Relaxed structures: Mo2SeTe3

In strained Mo2SeTe3, one Mo atom in 8 (next to 6 Te) was replaced by Cr, Fe or Bi. All runs used one cell of 24 atoms, in which the atoms and the lattice normal to the strained plane relaxed.

Mo2SeTe3 (P3m1), under -2.25% of biaxial strain in the (0001) plane, relaxed in rev-vdW-DF2 (VASP):
{"group": "P3m1", "cell": {"a": 3.362, "c": 14.042}, "sites": [["Mo", "1a", 0, 0, 0.7546], ["Mo", "1b", "1/3", "2/3", 0.2392], ["Se", "1a", 0, 0, 0.1223], ["Te", "1a", 0, 0, 0.3744], ["Te", "1b", "1/3", "2/3", 0.6206], ["Te", "1b", "1/3", "2/3", 0.8889]]}

Cr substituting for Mo (next to 6 Te) in Mo2SeTe3 (P3m1), under -2.25% of biaxial strain in the (0001) plane, 1 in 8, relaxed in rev-vdW-DF2 (VASP) (doubtful):
{"group": "P3m1", "cell": {"a": 6.725, "c": 13.984}, "sites": [["Cr", "1a", 0, 0, 0.7545], ["Mo", "1b", "1/3", "2/3", 0.2392], ["Mo", "3d", 0.0052, 0.5026, 0.7546], ["Mo", "3d", 0.3333, 0.1666, 0.2393], ["Se", "1a", 0, 0, 0.1219], ["Se", "3d", 0.5001, 0.0003, 0.1218], ["Te", "1a", 0, 0, 0.375], ["Te", "1b", "1/3", "2/3", 0.618], ["Te", "1b", "1/3", "2/3", 0.8915], ["Te", "3d", 0.3258, 0.1629, 0.8855], ["Te", "3d", 0.326, 0.163, 0.6239], ["Te", "3d", 0.5001, 0.0002, 0.375]]}

Fe substituting for Mo (next to 6 Te) in Mo2SeTe3 (P3m1), under -2.25% of biaxial strain in the (0001) plane, 1 in 8, spin-polarized, relaxed in rev-vdW-DF2 (VASP):
{"group": "P3m1", "cell": {"a": 6.725, "c": 14.017}, "sites": [["Fe", "1a", 0, 0, 0.7548], ["Mo", "1b", "1/3", "2/3", 0.2387], ["Mo", "3d", 0.0092, 0.5046, 0.755], ["Mo", "3d", 0.3336, 0.1668, 0.2389], ["Se", "1a", 0, 0, 0.1222], ["Se", "3d", 0.5002, 0.0005, 0.1217], ["Te", "1a", 0, 0, 0.374], ["Te", "1b", "1/3", "2/3", 0.6178], ["Te", "1b", "1/3", "2/3", 0.8926], ["Te", "3d", 0.326, 0.163, 0.886], ["Te", "3d", 0.3263, 0.1631, 0.6243], ["Te", "3d", 0.5001, 0.0001, 0.3742]]}

Bi substituting for Mo (next to 6 Te) in Mo2SeTe3 (P3m1), under -2.25% of biaxial strain in the (0001) plane, 1 in 8, spin-polarized, relaxed in rev-vdW-DF2 (VASP):
{"group": "P3m1", "cell": {"a": 6.725, "c": 14.898}, "sites": [["Bi", "1a", 0, 0, 0.7559], ["Mo", "1b", "1/3", "2/3", 0.239], ["Mo", "3d", 0.3343, 0.1672, 0.2389], ["Mo", "3d", 0.5322, 0.0644, 0.7553], ["Se", "1a", 0, 0, 0.1291], ["Se", "3d", 0.0009, 0.5005, 0.1286], ["Te", "1a", 0, 0, 0.366], ["Te", "1b", "1/3", "2/3", 0.6492], ["Te", "1b", "1/3", "2/3", 0.8616], ["Te", "3d", 0.0007, 0.5003, 0.3666], ["Te", "3d", 0.3586, 0.1793, 0.6008], ["Te", "3d", 0.3595, 0.1797, 0.9095]]}
